Tetragonal Ta4GeSi from first principles

This crystal was derived from Hf4GeSi (I422) by replacing Hf by Ta.

Structure relaxed by r2SCAN in our DFT code. Relaxed separately: PBEsol (our DFT code).

Computing times, on virtual CPUs of a shared AMD EPYC server
Method | k-points | One run
r2SCAN (our DFT code) | 9×9×9 | 66 s on 1 CPU
PBEsol (our DFT code) | 9×9×9 | 39 s on 1 CPU
SCAN+rVV10 (VASP) | 9×9×9 | not given
r2SCAN+rVV10 (VASP) | 9×9×9 | not given
HSE06 (our DFT code) | 7×7×7 | 62 s on 4 CPUs
HSE12 (our DFT code) | 7×7×7 | 59 s on 4 CPUs
One run is the wall time to compute the 6-atom cell from scratch, at fixed geometry with those k-points, plus any analysis of its bands, orbitals and charges, which differs between methods.

The plasma energy is the unscreened one, from the bands' slopes on the Fermi surface, which was sampled on a fine grid of its own, and not on the k-mesh. It is not the plasmon's energy, which is shifted by transitions between bands. Among metals that have been measured, Drude fits to optical data mostly come within 10% of such values for simple and noble metals. They are up to about 40% lower for transition metals and their compounds, and lower still for strongly correlated ones. The mean over directions is a root mean square. Spin-orbit coupling can matter with Ta: in tests on metals with 5d elements, it lowered the plasma energy by 5% typically and 17% at most. The resistivity is only the part that phonons cause in a perfect, ordered crystal, by the Boltzmann equation with harmonic phonons and no thermal expansion. ABINIT's is scaled to our DFT code's PBEsol plasma energy. In tests, half of 74 compounds measured 1.1 to 2 times r2SCAN's value, or 1.2 to 2.1 times PBEsol's, in part from their defects. A quarter measured more, carbides often several times as much, and a few about a third less than was computed. Spin-orbit coupling is left out, and can matter with Ta: in tests with Ta, W, Re, Ir and Pt, leaving it out put the resistivity 4 to 36% low. The mean over directions is the inverse of the mean conductivity, and is near a polycrystal's value.

data_Ta4GeSi
_symmetry_space_group_name_H-M 'I422'
_symmetry_Int_Tables_number 97
_cell_length_a 6.188
_cell_length_b 6.188
_cell_length_c 5.128
_cell_angle_alpha 90
_cell_angle_beta 90
_cell_angle_gamma 90
loop_
_atom_site_label
_atom_site_fract_x
_atom_site_fract_y
_atom_site_fract_z
Si1 0 0 0.5
Ge1 0 0 0
Ta1 0.1626 0.3374 0.25

Formation energy (eV/atom): r2SCAN gives −0.459, PBEsol gives −0.463
Volume per atom (Å³): r2SCAN gives 16.36, PBEsol gives 16.15
Resistivity from phonons at 300 K (mean over directions), in μΩ cm: r2SCAN gives 44.5, PBEsol gives 44.8
Drude plasma energy (mean over directions), in eV: r2SCAN gives 3.56, PBEsol gives 3.40

It has no band gap in r2SCAN, and the states at the Fermi level are mainly Ta d. It has none in HSE06 or HSE12 either.

At 0 K, r2SCAN finds no imaginary vibration in a supercell of 48 atoms.